Relaxed structures: Ga3AlO6

Biaxial strain was applied to Ga3AlO6 in the (010) plane. Positive strain is tensile. Indices refer to the conventional cell of the ordered crystal (Cm). The atoms and the rest of the lattice relaxed, so that the only stress is the imposed one.

Ga3AlO6 (Cm), -0.75% biaxial strain in the (010) plane, relaxed in PBEsol (VASP):
{"group": "Cm", "cell": {"a": 12.106, "b": 3.038, "c": 5.724, "beta": 103.58}, "sites": [["Al", "2a", 0.0893, 0, 0.7933], ["Ga", "2a", 0.1586, 0.5, 0.3123], ["Ga", "2a", 0.3423, 0, 0.6861], ["Ga", "2a", 0.4103, 0.5, 0.2046], ["O", "2a", 0.0094, 0.5, 0.749], ["O", "2a", 0.1619, 0, 0.1006], ["O", "2a", 0.1709, 0, 0.5675], ["O", "2a", 0.3268, 0.5, 0.4381], ["O", "2a", 0.3343, 0.5, 0.8902], ["O", "2a", 0.4962, 0, 0.2584]]}

Ga3AlO6 (Cm), -1.5% biaxial strain in the (010) plane, relaxed in PBEsol (VASP):
{"group": "Cm", "cell": {"a": 12.014, "b": 3.053, "c": 5.681, "beta": 103.58}, "sites": [["Al", "2a", 0.4112, 0.5, 0.2072], ["Ga", "2a", 0.0891, 0, 0.795], ["Ga", "2a", 0.1582, 0.5, 0.3129], ["Ga", "2a", 0.3408, 0, 0.6887], ["O", "2a", 0.0038, 0.5, 0.7423], ["O", "2a", 0.1668, 0, 0.1097], ["O", "2a", 0.1727, 0, 0.5606], ["O", "2a", 0.3295, 0.5, 0.4337], ["O", "2a", 0.3372, 0.5, 0.8995], ["O", "2a", 0.4907, 0, 0.2503]]}

Ga3AlO6 (Cm), -2.25% biaxial strain in the (010) plane, relaxed in PBEsol (VASP):
{"group": "Cm", "cell": {"a": 11.923, "b": 3.068, "c": 5.638, "beta": 103.58}, "sites": [["Al", "2a", 0.4117, 0.5, 0.2077], ["Ga", "2a", 0.0884, 0, 0.7946], ["Ga", "2a", 0.1587, 0.5, 0.3119], ["Ga", "2a", 0.3403, 0, 0.6898], ["O", "2a", 0.0037, 0.5, 0.7431], ["O", "2a", 0.168, 0, 0.1095], ["O", "2a", 0.1722, 0, 0.5592], ["O", "2a", 0.33, 0.5, 0.435], ["O", "2a", 0.3363, 0.5, 0.8996], ["O", "2a", 0.4908, 0, 0.2495]]}

Ga3AlO6 (Cm), -2.25% biaxial strain in the (010) plane, other dimensions held, relaxed in PBEsol (VASP):
{"group": "Cm", "cell": {"a": 11.923, "b": 3.025, "c": 5.638, "beta": 103.58}, "sites": [["Al", "2a", 0.4106, 0.5, 0.207], ["Ga", "2a", 0.0896, 0, 0.7955], ["Ga", "2a", 0.1585, 0.5, 0.3123], ["Ga", "2a", 0.3403, 0, 0.6891], ["O", "2a", 0.0034, 0.5, 0.7438], ["O", "2a", 0.1699, 0, 0.1092], ["O", "2a", 0.1719, 0, 0.5585], ["O", "2a", 0.3302, 0.5, 0.4358], ["O", "2a", 0.3345, 0.5, 0.8999], ["O", "2a", 0.4911, 0, 0.2487]]}
